Crystal record: Ag2CdIn (Pmm2)

This crystal was derived from Ag2CdTl (Pmm2; itself made from AuCd by substitution) by replacing Tl by In.

The geometry is from PBE (VASP, 450 eV cutoff) under symmetry constraints. Values from the machine-learned potential SevenNet-l3i5 follow a separate relaxation.

Computing times, on virtual CPUs of a shared server
Method | k-points | One run
PBE (VASP) | 11×7×7 | 3.7 min on 1 CPU
SevenNet-l3i5 | n/a | under 1 s on 1 CPU
One run is the wall time to compute the 4-atom cell from scratch, at fixed geometry with those k-points, plus any analysis of its bands, orbitals and charges, which differs between methods.

The density of states is a broadened average over interpolated bands, and can be 20% or more from the value at the Fermi level itself. The Fermi velocity is from interpolated bands, which at times puts it 10 to 20% too low.

{"space_group": "Pmm2 (No. 25)", "abc_angstrom": [3.192, 4.821, 5.25], "angles": [90, 90, 90], "sites": [["Ag", "1d", 0.5, 0.5, 0.1724], ["Ag", "1c", 0.5, 0, 0.8306], ["Cd", "1a", 0, 0, 0.3136], ["In", "1b", 0, 0.5, 0.6833]]}

Property | Method and value
Formation energy (eV/atom) | PBE gives −0.035, SevenNet-l3i5 gives −0.039
Volume per atom (Å³) | PBE gives 20.20, SevenNet-l3i5 gives 20.23
Bulk modulus (GPa) | PBE gives 65, SevenNet-l3i5 gives 60
Density of states at E_F (states/eV per atom) | PBE gives 0.27
Shear modulus (GPa) | PBE gives 20, SevenNet-l3i5 gives 7
Debye temperature from elasticity (K) | PBE gives 184, SevenNet-l3i5 gives 109
Highest phonon at Γ (cm⁻¹) | PBE gives 148, SevenNet-l3i5 gives 130
Mean Fermi velocity (10⁵ m/s) | PBE gives 11.4

It has no band gap in PBE.

At 0 K, PBE finds no imaginary vibration at the zone centre.